Computed properties of Ag2HgPbSTe3 (Cm)

Ag2HgPbSTe3 was derived from Ag2HgSnSTe3 (Cm) by replacing Sn by Pb.

r2SCAN: meta-GGA DFT (our DFT code), gave the structure
PBEsol: plane-wave DFT (our DFT code), relaxed for itself
PET-OMAD-S: machine-learned potential, relaxed for itself
TM: meta-GGA DFT (VASP), relaxed for itself

Computing times, on virtual CPUs of a shared AMD EPYC server
Method | k-points | One run
r2SCAN (our DFT code) | 6×6×6 | 3.6 min on 1 CPU
PBEsol (our DFT code) | 6×6×6 | 1.7 min on 1 CPU
r2SCAN+rVV10 (VASP) | 6×6×6 | not given
TM (VASP) | 6×6×6 | not given
PET-OMAD-S | n/a | under 1 s on 1 CPU
One run is the wall time to compute the 8-atom cell from scratch, at fixed geometry with those k-points, plus any analysis of its bands, orbitals and charges, which differs between methods.

The formation energy's elemental references include the S8 molecule. TM is Tao and Mo's meta-GGA, which comes from an expansion of the density matrix. The density of states is a broadened average over interpolated bands, and can be 20% or more from the value at the Fermi level itself.

The crystal is monoclinic (Cm). Its primitive cell in POSCAR format:
Ag2HgPbSTe3
1.0
4.459 -4.555 -0.009
4.459 4.555 -0.009
-4.398 0 6.352
S Ag Pb Te Hg
1 2 1 3 1
Direct
0.1236 0.1236 0.2299
0.7738 0.2211 0.0011
0.2211 0.7738 0.0011
0.0059 0.0059 0.471
0.6066 0.6066 0.1943
0.865 0.3756 0.7424
0.3756 0.865 0.7424
0.485 0.485 0.4635

At 0 K, r2SCAN finds no imaginary vibration at the zone centre.

Property | Method and value
Formation energy (eV/atom) | r2SCAN gives −0.146, PBEsol gives −0.059, PET-OMAD-S gives −0.042, TM gives 0.011
Volume per atom (Å³) | r2SCAN gives 32.21, PBEsol gives 31.14, PET-OMAD-S gives 31.10, TM gives 30.51
Bulk modulus (GPa) | PBEsol gives 45, PET-OMAD-S gives 37
Density of states at E_F (states/eV per atom) | r2SCAN gives 0.22, PBEsol gives 0.31, TM gives 0.12
Shear modulus (GPa) | PBEsol gives 11, PET-OMAD-S gives 9
Debye temperature from elasticity (K) | PBEsol gives 133, PET-OMAD-S gives 123
Highest phonon at Γ (cm⁻¹) | r2SCAN gives 242, PBEsol gives 247, PET-OMAD-S gives 247

It has no band gap in r2SCAN.